Monoclinic Ni2Pt2TiSi3 from first principles

This crystal was built from Ni4GeSi3 (Cmm2; itself made from NiSi by substitution) by replacing Ge by Ti, then replacing 50% of the Ni by Pt in an ordered pattern.

r2SCAN: meta-GGA DFT (our DFT code), gave the structure
HSE06: hybrid DFT (our DFT code), at the r2SCAN geometry
PBEsol: plane-wave DFT (our DFT code), relaxed for itself
PET-OMat-S: machine-learned potential, relaxed for itself

Computing times, on virtual CPUs of a shared AMD EPYC server
Method | k-points | One run
r2SCAN (our DFT code) | 9×9×8 | 2.8 min on 1 CPU
r2SCAN (VASP) | 9×9×8 | not given
PBEsol (our DFT code) | 9×9×8 | 2.1 min on 1 CPU
r2SCAN (our DFT code, second run) | 9×9×8 | 90 s on 1 CPU
HSE06 (our DFT code) | 7×7×7 | 63 s on 6 CPUs
HSE03 (our DFT code) | 7×7×7 | 63 s on 6 CPUs
PET-OMat-S | n/a | 1 s on 1 CPU
One run is the wall time to compute the 8-atom cell from scratch, at fixed geometry with those k-points, plus any analysis of its bands, orbitals and charges, which differs between methods.

A machine-learned potential finds that this structure, once disturbed, distorts and gains at least 44 meV per atom. The properties listed below are for a state with no moment on Ni. HSE06 tends to make a metal's bands too wide and its moments too large, so a GGA is often nearer to measurement. The density of states is a broadened average over interpolated bands, and can be 20% or more from the value at the Fermi level itself.

data_Ni2Pt2TiSi3
_symmetry_space_group_name_H-M 'P2'
_symmetry_Int_Tables_number 3
_cell_length_a 4.667
_cell_length_b 5.141
_cell_length_c 4.712
_cell_angle_alpha 90
_cell_angle_beta 110.81
_cell_angle_gamma 90
loop_
_atom_site_label
_atom_site_fract_x
_atom_site_fract_y
_atom_site_fract_z
Si1 0.5 0.1679 0
Si2 0.5 0.7984 0.5
Si3 0 0.1537 0.5
Ni1 0 0.3696 0
Pt1 0.5 0.6495 0
Pt2 0.5 0.3145 0.5
Ni2 0 0.6517 0.5
Ti1 0 0.8948 0

Property | r2SCAN | HSE06 | PBEsol | PET-OMat-S
Formation energy (eV/atom) | −0.469 | n/a | −0.554 | −0.497
Volume per atom (Å³) | 13.21 | n/a | 13.06 | 13.49
Density of states within 0.4 eV of E_F (states/eV per atom) | 0.51 | 0.33 | 0.55 | n/a

It has no band gap in r2SCAN. It has none in HSE06 or HSE03 either.

At 0 K, PET-OMat-S finds it unstable, with imaginary vibration at the zone centre (down to 42i cm⁻¹).